Relaxed structures: Zr6CoAlSb

The Al and Sb atoms of Zr6CoAlSb were arranged in different patterns on the sites that they share. All patterns used one cell of 18 atoms with 4 of these sites, and the atoms and the lattice relaxed.

Zr6CoAlSb (P-6), relaxed in PBEsol (VASP):
{"group": "P-6", "cell": {"a": 7.767, "c": 3.465}, "sites": [["Al", "1b", 0, 0, 0.5], ["Co", "1e", "2/3", "1/3", 0], ["Sb", "1d", "1/3", "2/3", 0.5], ["Zr", "3j", 0.0685, 0.3308, 0], ["Zr", "3k", 0.4198, 0.329, 0.5]]}
